Relaxed structures: Ta3Al2C

In Ta3Al2C, one Al atom in 8 was replaced by Cd, In or Pb. All runs used one cell of 24 atoms, in which the atoms and the lattice relaxed.

Ta3Al2C (P4132), relaxed in N12 (VASP):
{"group": "P4_132", "cell": {"a": 6.998}, "sites": [["Al", "8c", 0.0699, 0.0699, 0.0699], ["C", "4a", 0.125, 0.625, 0.875], ["Ta", "12d", 0.0449, 0.875, 0.7051]]}

Cd substituting for Al in Ta3Al2C (P4132), 1 in 8, relaxed in r2SCAN (our DFT code):
{"group": "R3", "cell": {"a": 10.007, "c": 12.28}, "sites": [["Al", "3a", 0, 0, 0.6795], ["Al", "9b", 0.0457, 0.5935, 0.7739], ["Al", "9b", 0.119, 0.7391, 0.3095], ["C", "3a", 0, 0, 0.3744], ["C", "9b", 0.0007, 0.2498, 0.8774], ["Cd", "3a", 0, 0, 0.0675], ["Ta", "9b", 0.0055, 0.4222, 0.3754], ["Ta", "9b", 0.0559, 0.1931, 0.4877], ["Ta", "9b", 0.1633, 0.6689, 0.5387], ["Ta", "9b", 0.1955, 0.4708, 0.9303]]}

Cd substituting for Al in Ta3Al2C (P4132), 1 in 8, relaxed in PBEsol (our DFT code):
{"group": "R3", "cell": {"a": 9.964, "c": 12.227}, "sites": [["Al", "3a", 0, 0, 0.6803], ["Al", "9b", 0.0453, 0.5923, 0.7735], ["Al", "9b", 0.1195, 0.7401, 0.3097], ["C", "3a", 0, 0, 0.3745], ["C", "9b", 0.0007, 0.2498, 0.8773], ["Cd", "3a", 0, 0, 0.0671], ["Ta", "9b", 0.005, 0.4218, 0.3755], ["Ta", "9b", 0.056, 0.1932, 0.4877], ["Ta", "9b", 0.1633, 0.6687, 0.5388], ["Ta", "9b", 0.1956, 0.471, 0.9302]]}

Cd substituting for Al in Ta3Al2C (P4132), 1 in 8, relaxed in N12 (VASP):
{"group": "R3", "cell": {"a": 9.925, "c": 12.174}, "sites": [["Al", "3a", 0, 0, 0.6796], ["Al", "9b", 0.0451, 0.5927, 0.7736], ["Al", "9b", 0.1196, 0.7396, 0.3096], ["C", "3a", 0, 0, 0.3746], ["C", "9b", 0.0007, 0.25, 0.8772], ["Cd", "3a", 0, 0, 0.0674], ["Ta", "9b", 0.0049, 0.4215, 0.3755], ["Ta", "9b", 0.0561, 0.1933, 0.4876], ["Ta", "9b", 0.1638, 0.6688, 0.539], ["Ta", "9b", 0.1955, 0.0578, 0.2635]]}

Cd substituting for Al in Ta3Al2C (P4132), 1 in 8, relaxed in r2SCAN+rVV10 (our DFT code):
{"group": "R3", "cell": {"a": 9.986, "c": 12.253}, "sites": [["Al", "3a", 0, 0, 0.6797], ["Al", "9b", 0.0456, 0.5932, 0.7738], ["Al", "9b", 0.1191, 0.7393, 0.3095], ["C", "3a", 0, 0, 0.3744], ["C", "9b", 0.0007, 0.2498, 0.8774], ["Cd", "3a", 0, 0, 0.0673], ["Ta", "9b", 0.0054, 0.4222, 0.3754], ["Ta", "9b", 0.056, 0.1931, 0.4878], ["Ta", "9b", 0.1632, 0.6689, 0.5387], ["Ta", "9b", 0.1956, 0.4709, 0.9302]]}

In substituting for Al in Ta3Al2C (P4132), 1 in 8, relaxed in r2SCAN (our DFT code):
{"group": "R3", "cell": {"a": 10.019, "c": 12.279}, "sites": [["Al", "3a", 0, 0, 0.6792], ["Al", "9b", 0.0409, 0.5926, 0.7745], ["Al", "9b", 0.1201, 0.739, 0.3096], ["C", "3a", 0, 0, 0.3745], ["C", "9b", 0.0007, 0.2497, 0.8768], ["In", "3a", 0, 0, 0.068], ["Ta", "9b", 0.0048, 0.422, 0.3753], ["Ta", "9b", 0.0557, 0.1929, 0.4879], ["Ta", "9b", 0.1628, 0.6691, 0.5387], ["Ta", "9b", 0.1954, 0.4708, 0.9299]]}

In substituting for Al in Ta3Al2C (P4132), 1 in 8, relaxed in PBEsol (our DFT code):
{"group": "R3", "cell": {"a": 9.976, "c": 12.226}, "sites": [["Al", "3a", 0, 0, 0.6803], ["Al", "9b", 0.0404, 0.5911, 0.774], ["Al", "9b", 0.1206, 0.7405, 0.3099], ["C", "3a", 0, 0, 0.3746], ["C", "9b", 0.0005, 0.2496, 0.8767], ["In", "3a", 0, 0, 0.0674], ["Ta", "9b", 0.0044, 0.422, 0.3753], ["Ta", "9b", 0.0556, 0.1929, 0.4881], ["Ta", "9b", 0.1625, 0.6686, 0.5389], ["Ta", "9b", 0.1956, 0.471, 0.9297]]}

In substituting for Al in Ta3Al2C (P4132), 1 in 8, relaxed in N12 (VASP):
{"group": "R3", "cell": {"a": 9.938, "c": 12.169}, "sites": [["Al", "3a", 0, 0, 0.6796], ["Al", "9b", 0.0415, 0.592, 0.7738], ["Al", "9b", 0.1204, 0.7397, 0.3096], ["C", "3a", 0, 0, 0.3748], ["C", "9b", 0.0005, 0.2498, 0.8767], ["In", "3a", 0, 0, 0.0674], ["Ta", "9b", 0.0041, 0.4216, 0.3755], ["Ta", "9b", 0.0556, 0.193, 0.488], ["Ta", "9b", 0.1632, 0.6687, 0.5394], ["Ta", "9b", 0.1954, 0.4712, 0.9297]]}

In substituting for Al in Ta3Al2C (P4132), 1 in 8, relaxed in r2SCAN+rVV10 (our DFT code):
{"group": "R3", "cell": {"a": 9.998, "c": 12.252}, "sites": [["Al", "3a", 0, 0, 0.6794], ["Al", "9b", 0.0409, 0.5924, 0.7744], ["Al", "9b", 0.1202, 0.7392, 0.3096], ["C", "3a", 0, 0, 0.3745], ["C", "9b", 0.0007, 0.2497, 0.8768], ["In", "3a", 0, 0, 0.0678], ["Ta", "9b", 0.0047, 0.4222, 0.3753], ["Ta", "9b", 0.0557, 0.1928, 0.4881], ["Ta", "9b", 0.1627, 0.6691, 0.5388], ["Ta", "9b", 0.1955, 0.4709, 0.9298]]}

In substituting for Al in Ta3Al2C (P4132), 1 in 8, relaxed in HSE06 (our DFT code):
{"group": "R3", "cell": {"a": 10.004, "c": 12.268}, "sites": [["Al", "3a", 0, 0, 0.6791], ["Al", "9b", 0.0407, 0.5925, 0.7744], ["Al", "9b", 0.12, 0.7392, 0.3096], ["C", "3a", 0, 0, 0.3748], ["C", "9b", 0.0005, 0.2496, 0.8764], ["In", "3a", 0, 0, 0.0682], ["Ta", "9b", 0.0041, 0.4217, 0.3752], ["Ta", "9b", 0.0557, 0.1931, 0.488], ["Ta", "9b", 0.1624, 0.6684, 0.539], ["Ta", "9b", 0.1955, 0.471, 0.9299]]}

Pb substituting for Al in Ta3Al2C (P4132), 1 in 8, relaxed in r2SCAN (our DFT code):
{"group": "R3", "cell": {"a": 10.043, "c": 12.29}, "sites": [["Al", "3a", 0, 0, 0.6787], ["Al", "9b", 0.0344, 0.5911, 0.775], ["Al", "9b", 0.1214, 0.7392, 0.3095], ["C", "3a", 0, 0, 0.3747], ["C", "9b", 0.001, 0.2487, 0.8773], ["Pb", "3a", 0, 0, 0.0677], ["Ta", "9b", 0.0064, 0.4231, 0.3755], ["Ta", "9b", 0.0547, 0.1932, 0.4885], ["Ta", "9b", 0.162, 0.6695, 0.5374], ["Ta", "9b", 0.1946, 0.4699, 0.9297]]}

Pb substituting for Al in Ta3Al2C (P4132), 1 in 8, relaxed in PBEsol (our DFT code):
{"group": "R3", "cell": {"a": 10.001, "c": 12.239}, "sites": [["Al", "3a", 0, 0, 0.6795], ["Al", "9b", 0.0339, 0.59, 0.7747], ["Al", "9b", 0.1218, 0.7402, 0.3098], ["C", "3a", 0, 0, 0.3749], ["C", "9b", 0.0009, 0.2488, 0.877], ["Pb", "3a", 0, 0, 0.0673], ["Ta", "9b", 0.0058, 0.4227, 0.3754], ["Ta", "9b", 0.0548, 0.1932, 0.4886], ["Ta", "9b", 0.1619, 0.6691, 0.5376], ["Ta", "9b", 0.1948, 0.4701, 0.9298]]}

Pb substituting for Al in Ta3Al2C (P4132), 1 in 8, relaxed in N12 (VASP):
{"group": "R3", "cell": {"a": 9.962, "c": 12.182}, "sites": [["Al", "3a", 0, 0, 0.6793], ["Al", "9b", 0.0362, 0.5904, 0.774], ["Al", "9b", 0.1213, 0.7398, 0.3095], ["C", "3a", 0, 0, 0.3751], ["C", "9b", 0.0007, 0.2489, 0.8771], ["Pb", "3a", 0, 0, 0.0669], ["Ta", "9b", 0.0056, 0.4227, 0.3757], ["Ta", "9b", 0.0548, 0.1932, 0.4886], ["Ta", "9b", 0.1624, 0.6692, 0.5384], ["Ta", "9b", 0.1948, 0.4705, 0.9296]]}

Pb substituting for Al in Ta3Al2C (P4132), 1 in 8, relaxed in r2SCAN+rVV10 (our DFT code):
{"group": "R3", "cell": {"a": 10.022, "c": 12.263}, "sites": [["Al", "3a", 0, 0, 0.6788], ["Al", "9b", 0.0345, 0.5909, 0.7749], ["Al", "9b", 0.1214, 0.7394, 0.3096], ["C", "3a", 0, 0, 0.3747], ["C", "9b", 0.001, 0.2487, 0.8773], ["Pb", "3a", 0, 0, 0.0675], ["Ta", "9b", 0.0062, 0.4231, 0.3755], ["Ta", "9b", 0.0548, 0.1932, 0.4885], ["Ta", "9b", 0.1619, 0.6694, 0.5375], ["Ta", "9b", 0.1947, 0.47, 0.9296]]}
